Crystal record: Hf3NbO8 (Pm-3m)

This crystal was modelled from Hf3ZrO8 (Pm-3m; itself made from HfO2 by substitution) by replacing Zr by Nb.

VASP relaxed the cell in r2SCAN, with PBE PAW potentials (O, Nb_sv, Hf_pv), a 520 eV cutoff, Gaussian smearing of 0.1 eV. A copy was also relaxed with the machine-learned potential MACE-MPA-0 and r2SCAN+rVV10 (VASP).

Computing times, on virtual CPUs of a shared server
Method | k-points | One run
r2SCAN (VASP) | 7×7×7 | not given
r2SCAN (GPAW) | 7×7×7 | 9.9 min on 8 CPUs
r2SCAN+rVV10 (VASP) | 7×7×7 | not given
MACE-MPA-0 | n/a | under 1 s on 1 CPU
One run is the wall time to compute the 12-atom cell from scratch, at fixed geometry with those k-points, plus any analysis of its bands, orbitals and charges, which differs between methods.

A machine-learned potential finds that this structure, once disturbed, distorts and gains at least 20 meV per atom.

The crystal is cubic, Pm-3m (No. 221), with a = 5.021 Å. Its sites are O 8g (0.250, 0.250, 0.250); Nb 1a (0, 0, 0); Hf 3c (0, 1/2, 1/2).

Property | r2SCAN | MACE-MPA-0 | r2SCAN+rVV10
Formation energy (eV/atom) | −3.513 | −3.364 | −3.587
Volume per atom (Å³) | 10.55 | 10.82 | 10.49
Bulk modulus (GPa) | n/a | 264 | 284
Shear modulus (GPa) | n/a | 104 | 121
Debye temperature from elasticity (K) | n/a | 496 | 531

It has no band gap in r2SCAN, and the states at the Fermi level are mainly Nb d.

At 0 K, MACE-MPA-0 finds it unstable, with imaginary vibration at the zone centre (down to 229i cm⁻¹).